Relaxed structures: Ta5Ru3

In Ta5Ru3, one Ta atom in 20 (site 3 of 3) was replaced by Sc, Nb or Hf. All runs used one cell of 32 atoms, in which the atoms and the lattice relaxed.

Ta5Ru3 (P4/mmm), relaxed in PBEsol:
{"group": "P4/mmm", "cell": {"a": 3.165, "c": 12.811}, "sites": [["Ru", "1b", 0, 0, 0.5], ["Ru", "2h", 0.5, 0.5, 0.1214], ["Ta", "1a", 0, 0, 0], ["Ta", "2g", 0, 0, 0.2432], ["Ta", "2h", 0.5, 0.5, 0.3773]]}

Sc substituting for Ta (site 3 of 3) in Ta5Ru3 (P4/mmm), 1 in 20, relaxed in r2SCAN:
{"group": "I4mm", "cell": {"a": 6.322, "c": 26.193}, "sites": [["Ru", "2a", 0, 0, 0.1899], ["Ru", "2a", 0, 0, 0.3125], ["Ru", "2a", 0, 0, 0.694], ["Ru", "2a", 0, 0, 0.813], ["Ru", "4b", 0, 0.5, 0.187], ["Ru", "4b", 0, 0.5, 0.3069], ["Ru", "8c", 0.2474, 0.2474, 0.0011], ["Sc", "2a", 0, 0, 0.4417], ["Ta", "2a", 0, 0, 0.0613], ["Ta", "2a", 0, 0, 0.5615], ["Ta", "2a", 0, 0, 0.9392], ["Ta", "4b", 0, 0.5, 0.0606], ["Ta", "4b", 0, 0.5, 0.4376], ["Ta", "8c", 0.2493, 0.2493, 0.6286], ["Ta", "8c", 0.2494, 0.2494, 0.2498], ["Ta", "8c", 0.2497, 0.2497, 0.3711]]}

Sc substituting for Ta (site 3 of 3) in Ta5Ru3 (P4/mmm), 1 in 20, relaxed in PBEsol:
{"group": "I4mm", "cell": {"a": 6.301, "c": 25.917}, "sites": [["Ru", "2a", 0, 0, 0.1895], ["Ru", "2a", 0, 0, 0.3125], ["Ru", "2a", 0, 0, 0.6918], ["Ru", "2a", 0, 0, 0.8127], ["Ru", "4b", 0, 0.5, 0.1875], ["Ru", "4b", 0, 0.5, 0.308], ["Ru", "8c", 0.248, 0.248, 0.001], ["Sc", "2a", 0, 0, 0.4415], ["Ta", "2a", 0, 0, 0.0611], ["Ta", "2a", 0, 0, 0.5616], ["Ta", "2a", 0, 0, 0.9391], ["Ta", "4b", 0, 0.5, 0.0607], ["Ta", "4b", 0, 0.5, 0.4377], ["Ta", "8c", 0.2493, 0.2493, 0.2498], ["Ta", "8c", 0.2497, 0.2497, 0.6286], ["Ta", "8c", 0.2497, 0.2497, 0.3712]]}

Sc substituting for Ta (site 3 of 3) in Ta5Ru3 (P4/mmm), 1 in 20, relaxed in HSE06 (doubtful: the cells may differ in a second way, such as a distortion that only some of them made, so their differences needn't come from the stated change):
{"group": "I4mm", "cell": {"a": 6.279, "c": 26.491}, "sites": [["Ru", "2a", 0, 0, 0.1884], ["Ru", "2a", 0, 0, 0.3105], ["Ru", "2a", 0, 0, 0.7027], ["Ru", "2a", 0, 0, 0.8144], ["Ru", "4b", 0, 0.5, 0.187], ["Ru", "4b", 0, 0.5, 0.3071], ["Ru", "8c", 0.2467, 0.2467, 0.0007], ["Sc", "2a", 0, 0, 0.4413], ["Ta", "2a", 0, 0, 0.0616], ["Ta", "2a", 0, 0, 0.5588], ["Ta", "2a", 0, 0, 0.9394], ["Ta", "4b", 0, 0.5, 0.0605], ["Ta", "4b", 0, 0.5, 0.4376], ["Ta", "8c", 0.2454, 0.2454, 0.6286], ["Ta", "8c", 0.2499, 0.2499, 0.2493], ["Ta", "8c", 0.2499, 0.2499, 0.371]]}

Nb substituting for Ta (site 3 of 3) in Ta5Ru3 (P4/mmm), 1 in 20, relaxed in r2SCAN:
{"group": "I4mm", "cell": {"a": 6.353, "c": 25.859}, "sites": [["Nb", "2a", 0, 0, 0.438], ["Ru", "2a", 0, 0, 0.1899], ["Ru", "2a", 0, 0, 0.3112], ["Ru", "2a", 0, 0, 0.6871], ["Ru", "2a", 0, 0, 0.8073], ["Ru", "4b", 0, 0.5, 0.1905], ["Ru", "4b", 0, 0.5, 0.3116], ["Ru", "8c", 0.2449, 0.2449, 0.0001], ["Ta", "2a", 0, 0, 0.062], ["Ta", "2a", 0, 0, 0.56], ["Ta", "2a", 0, 0, 0.938], ["Ta", "4b", 0, 0.5, 0.0615], ["Ta", "4b", 0, 0.5, 0.4391], ["Ta", "8c", 0.2495, 0.2495, 0.8717], ["Ta", "8c", 0.2497, 0.2497, 0.6283], ["Ta", "8c", 0.2498, 0.2498, 0.7501]]}

Nb substituting for Ta (site 3 of 3) in Ta5Ru3 (P4/mmm), 1 in 20, relaxed in PBEsol:
{"group": "I4mm", "cell": {"a": 6.333, "c": 25.598}, "sites": [["Nb", "2a", 0, 0, 0.4381], ["Ru", "2a", 0, 0, 0.1894], ["Ru", "2a", 0, 0, 0.3108], ["Ru", "2a", 0, 0, 0.689], ["Ru", "2a", 0, 0, 0.8103], ["Ru", "4b", 0, 0.5, 0.1895], ["Ru", "4b", 0, 0.5, 0.3109], ["Ru", "8c", 0.247, 0.247, 0.0001], ["Ta", "2a", 0, 0, 0.0618], ["Ta", "2a", 0, 0, 0.5605], ["Ta", "2a", 0, 0, 0.9383], ["Ta", "4b", 0, 0.5, 0.0614], ["Ta", "4b", 0, 0.5, 0.4389], ["Ta", "8c", 0.2497, 0.2497, 0.6284], ["Ta", "8c", 0.25, 0.25, 0.8716], ["Ta", "8c", 0.25, 0.25, 0.75]]}

Nb substituting for Ta (site 3 of 3) in Ta5Ru3 (P4/mmm), 1 in 20, relaxed in HSE06 (doubtful: the cells may differ in a second way, such as a distortion that only some of them made, so their differences needn't come from the stated change):
{"group": "I4mm", "cell": {"a": 6.3, "c": 26.232}, "sites": [["Nb", "2a", 0, 0, 0.4363], ["Ru", "2a", 0, 0, 0.1892], ["Ru", "2a", 0, 0, 0.3117], ["Ru", "2a", 0, 0, 0.6846], ["Ru", "2a", 0, 0, 0.7967], ["Ru", "4b", 0, 0.5, 0.1914], ["Ru", "4b", 0, 0.5, 0.3134], ["Ru", "8c", 0.2481, 0.2481, 0.0008], ["Ta", "2a", 0, 0, 0.0616], ["Ta", "2a", 0, 0, 0.5598], ["Ta", "2a", 0, 0, 0.9404], ["Ta", "4b", 0, 0.5, 0.062], ["Ta", "4b", 0, 0.5, 0.4397], ["Ta", "8c", 0.2454, 0.2454, 0.8718], ["Ta", "8c", 0.2491, 0.2491, 0.6284], ["Ta", "8c", 0.2497, 0.2497, 0.7507]]}

Hf substituting for Ta (site 3 of 3) in Ta5Ru3 (P4/mmm), 1 in 20, relaxed in r2SCAN:
{"group": "I4mm", "cell": {"a": 6.349, "c": 26.047}, "sites": [["Hf", "2a", 0, 0, 0.4414], ["Ru", "2a", 0, 0, 0.1928], ["Ru", "2a", 0, 0, 0.3132], ["Ru", "2a", 0, 0, 0.6933], ["Ru", "2a", 0, 0, 0.8132], ["Ru", "4b", 0, 0.5, 0.1865], ["Ru", "4b", 0, 0.5, 0.3058], ["Ru", "8c", 0.2468, 0.2468, 0.001], ["Ta", "2a", 0, 0, 0.0621], ["Ta", "2a", 0, 0, 0.5627], ["Ta", "2a", 0, 0, 0.9392], ["Ta", "4b", 0, 0.5, 0.0608], ["Ta", "4b", 0, 0.5, 0.4374], ["Ta", "8c", 0.2494, 0.2494, 0.8709], ["Ta", "8c", 0.2497, 0.2497, 0.2497], ["Ta", "8c", 0.2499, 0.2499, 0.1287]]}

Hf substituting for Ta (site 3 of 3) in Ta5Ru3 (P4/mmm), 1 in 20, relaxed in PBEsol:
{"group": "I4mm", "cell": {"a": 6.327, "c": 25.784}, "sites": [["Hf", "2a", 0, 0, 0.4412], ["Ru", "2a", 0, 0, 0.1911], ["Ru", "2a", 0, 0, 0.3126], ["Ru", "2a", 0, 0, 0.6917], ["Ru", "2a", 0, 0, 0.8124], ["Ru", "4b", 0, 0.5, 0.1873], ["Ru", "4b", 0, 0.5, 0.3075], ["Ru", "8c", 0.2467, 0.2467, 0.001], ["Ta", "2a", 0, 0, 0.062], ["Ta", "2a", 0, 0, 0.5625], ["Ta", "2a", 0, 0, 0.9389], ["Ta", "4b", 0, 0.5, 0.0609], ["Ta", "4b", 0, 0.5, 0.4376], ["Ta", "8c", 0.2495, 0.2495, 0.8708], ["Ta", "8c", 0.2496, 0.2496, 0.2497], ["Ta", "8c", 0.25, 0.25, 0.1287]]}

Hf substituting for Ta (site 3 of 3) in Ta5Ru3 (P4/mmm), 1 in 20, relaxed in HSE06:
{"group": "I4mm", "cell": {"a": 6.319, "c": 26.207}, "sites": [["Hf", "2a", 0, 0, 0.4416], ["Ru", "2a", 0, 0, 0.1942], ["Ru", "2a", 0, 0, 0.3133], ["Ru", "2a", 0, 0, 0.6951], ["Ru", "2a", 0, 0, 0.8135], ["Ru", "4b", 0, 0.5, 0.1861], ["Ru", "4b", 0, 0.5, 0.3039], ["Ru", "8c", 0.2469, 0.2469, 0.0012], ["Ta", "2a", 0, 0, 0.0619], ["Ta", "2a", 0, 0, 0.5626], ["Ta", "2a", 0, 0, 0.9394], ["Ta", "4b", 0, 0.5, 0.0607], ["Ta", "4b", 0, 0.5, 0.4375], ["Ta", "8c", 0.2495, 0.2495, 0.8707], ["Ta", "8c", 0.2498, 0.2498, 0.2497], ["Ta", "8c", 0.2499, 0.2499, 0.1288]]}
